CsNaClI (R3m)

CsNaClI was built from CsKClI (R3m; itself made from KCl by substitution) by replacing K by Na.

Method
PBE: plane-wave DFT (VASP), gave the structure
HSE06@PBE: hybrid DFT (GPAW), at the PBE geometry
PET-OMAD-S: machine-learned potential, relaxed for itself

Computing times, on virtual CPUs of a shared server
Method | k-points | One run
PBE (VASP) | 7×7×7 | not given
SCAN (GPAW) | 7×7×7 | 7.9 min on 2 CPUs
HSE06@PBE (GPAW) | 4×4×4 | 3.5 min on 2 CPUs
PET-OMAD-S | n/a | under 1 s on 1 CPU
One run is the wall time to compute the 4-atom cell from scratch, at fixed geometry with those k-points, plus any analysis of its bands, orbitals and charges, which differs between methods.

A machine-learned potential finds that this structure, once disturbed, distorts and gains at least 10 meV per atom. Spin-orbit coupling is left out of the properties listed below, though the crystal holds I. The formation energy's elemental references include the I2 molecule.

Structure
The crystal is trigonal (R3m). Its primitive cell in JSON:
{"lattice_angstrom": [[-4.1085, 0.0, 2.372], [4.1085, 0.0, 2.372], [1.3695, 8.0604, -2.372]], "species": ["Cl", "Na", "I", "Cs"], "fractional": [[0.4728, 0.2364, 0.7093], [0.0122, 0.5061, 0.5183], [0.5344, 0.7672, 0.3016], [0.9805, 0.9903, 0.9708]]}

Cs has 3 Cl at 3.46 and 3 I at 3.82 Å; Na has 3 Cl at 3.14 and 3 I at 3.25 Å.

Stability
At 0 K, PBE finds no imaginary vibration at the zone centre.

Properties
Property | Method and value
Band gap (eV) | PBE gives 3.51, HSE06@PBE gives 4.42
Formation energy (eV/atom) | PBE gives −1.650, PET-OMAD-S gives −1.667
Volume per atom (Å³) | PBE gives 39.28, PET-OMAD-S gives 36.36
Mean static permittivity | PBE gives 8.4
Bulk modulus (GPa) | PET-OMAD-S gives 14
Harmonic-mean electron mass (m_e) | PBE gives 0.368

In PBE the gap is direct; the valence edge is mainly I p; the conduction edge is mainly Na s, I s, Cs s and Cl s.